Crystal record: MgCdPb2As4 (I-4)

This crystal was built from CdSiP2 (I-42d) by replacing 50% of the Cd by Mg in an ordered pattern, then replacing Si by Pb, then replacing P by As.

Method
Structure relaxed by r2SCAN in our DFT code. Relaxed separately: PBEsol (our DFT code) and the machine-learned potential SevenNet-l3i5.

Computing times, on virtual CPUs of a shared AMD EPYC server
Method | k-points | One run
r2SCAN (our DFT code) | 9×9×9 | 3 min on 2 CPUs
PBEsol (our DFT code) | 9×9×9 | 3.7 min on 1 CPU
TPSS (VASP) | 9×9×9 | not given
TASK (VASP) | 9×9×9 | not given
HSEsol+SOC (our DFT code) | 5×5×5 | 3 min on 16 CPUs
HSE06 (our DFT code) | 9×9×9 | 86 s on 16 CPUs
SevenNet-l3i5 | n/a | under 1 s on 1 CPU
One run is the wall time to compute the 8-atom cell from scratch, at fixed geometry with those k-points, plus any analysis of its bands, orbitals and charges, which differs between methods.

Properties
Formation energy (eV/atom): r2SCAN gives −0.174, PBEsol gives −0.012, SevenNet-l3i5 gives −0.072
Volume per atom (Å³): r2SCAN gives 29.60, PBEsol gives 29.22, SevenNet-l3i5 gives 30.51
Bulk modulus (GPa): SevenNet-l3i5 gives 49
Highest TO phonon at Γ (cm⁻¹): r2SCAN gives 287, PBEsol gives 284, SevenNet-l3i5 gives 233

It has no band gap in r2SCAN.

Stability
At 0 K, r2SCAN finds no imaginary vibration at the zone centre.

Structure
data_MgCdPb2As4
_symmetry_space_group_name_H-M 'I-4'
_symmetry_Int_Tables_number 82
_cell_length_a 6.19
_cell_length_b 6.19
_cell_length_c 12.36
_cell_angle_alpha 90
_cell_angle_beta 90
_cell_angle_gamma 90
loop_
_atom_site_label
_atom_site_fract_x
_atom_site_fract_y
_atom_site_fract_z
Pb1 0.5 0 0.25
Pb2 0 0 0.5
As1 0.2474 0.2608 0.3739
Mg1 0 0.5 0.25
Cd1 0 0 0

Mg has 4 As at 2.62 Å; Cd has 4 As at 2.66 Å.